Trigonal Sn2Sb2O5 from first principles

This crystal was built from Ge2Sb2O5 (P-3m1; itself made from Ge2Sb2Te5 by substitution) by replacing Ge by Sn.

Method
rVV10: plane-wave DFT, gave the structure
r2SCAN+rVV10: meta-GGA DFT, relaxed for itself

Computing times, on virtual CPUs of a shared Intel Xeon (Granite Rapids) server
Method | k-points | One run
rVV10 | 11×11×3 | 64 s on 1 CPU
r2SCAN+rVV10 | 11×11×3 | 35 s on 1 CPU
HSEsol | 6×6×2 | 4.6 min on 1 CPU
One run is the wall time to compute the 9-atom cell from scratch, at fixed geometry with those k-points, plus any analysis of its bands, orbitals and charges, which differs between methods.

A machine-learned potential finds that this structure, once disturbed, distorts and gains at least 376 meV per atom. The density of states is a broadened average over interpolated bands, and can be 20% or more from the value at the Fermi level itself. The geometry comes from the rVV10 functional, which tends to make lattice constants too large, by up to about 3%.

Structure
The crystal is trigonal (P-3m1). Its primitive cell in fractional coordinates:
a, b, c = 3.596, 3.596, 13.309 Å; α, β, γ = 90°, 90°, 120°
O 0 0 0
O 0.6667 0.3333 0.7797
O 0.3333 0.6667 0.2203
O 0.3333 0.6667 0.5933
O 0.6667 0.3333 0.4067
Sn 0.3333 0.6667 0.8859
Sn 0.6667 0.3333 0.1141
Sb 0 0 0.6562
Sb 0 0 0.3438

Properties
Property | Method and value
Formation energy (eV/atom) | rVV10 gives −1.025, r2SCAN+rVV10 gives −0.840
Volume per atom (Å³) | rVV10 gives 16.56, r2SCAN+rVV10 gives 15.72
Density of states at E_F (states/eV per atom) | rVV10 gives 0.11, r2SCAN+rVV10 gives 0.12

It has no band gap in rVV10.